Cubic Hf6PtPd from first principles

Hf6PtPd was derived from Zr6PtPd (Pm-3) by replacing Zr by Hf.

Our DFT code relaxed the cell in r2SCAN, with our DFT code's soft PAW datasets, plane waves to 500 eV, Gaussian smearing of 0.1 eV. A copy was also relaxed with the hybrid HSE06 (our DFT code), PBEsol (our DFT code) and the machine-learned potential PET-OMat-S.

Computing times, on virtual CPUs of a shared AMD EPYC server
Method | k-points | One run
r2SCAN (our DFT code) | 7×7×7 | 51 s on 1 CPU
r2SCAN (VASP) | 7×7×7 | not given
PBEsol (our DFT code) | 7×7×7 | 34 s on 1 CPU
r2SCAN-L (VASP) | 7×7×7 | not given
HSE06 (our DFT code) | 7×7×7 | 40 s on 12 CPUs
HSE12s (our DFT code) | 7×7×7 | 48 s on 12 CPUs
PET-OMat-S | n/a | under 1 s on 1 CPU
One run is the wall time to compute the 8-atom cell from scratch, at fixed geometry with those k-points, plus any analysis of its bands, orbitals and charges, which differs between methods.

HSE06 tends to make a metal's bands too wide and its moments too large, so a GGA is often nearer to measurement. The density of states is a broadened average over interpolated bands, and can be 20% or more from the value at the Fermi level itself.

Cubic, Pm-3 (No. 200), with a = 5.393 Å
Hf 6f (0, 1/2, 0.252)
Pd 1a (0, 0, 0)
Pt 1b (1/2, 1/2, 1/2)

Formation energy (eV/atom): r2SCAN gives −0.405, HSE06 gives −0.401, PBEsol gives −0.414, PET-OMat-S gives −0.391
Volume per atom (Å³): r2SCAN gives 19.60, HSE06 gives 19.80, PBEsol gives 19.11, PET-OMat-S gives 19.91
Bulk modulus (GPa): PET-OMat-S gives 126
Density of states within 0.4 eV of E_F (states/eV per atom): r2SCAN gives 1.01, HSE06 gives 0.81, PBEsol gives 1.05

It has no band gap in r2SCAN, and the states at the Fermi level are mainly Hf d. It has none in HSE06 or HSE12s either.

At 0 K, PET-OMat-S finds a vibration that is very soft or unstable.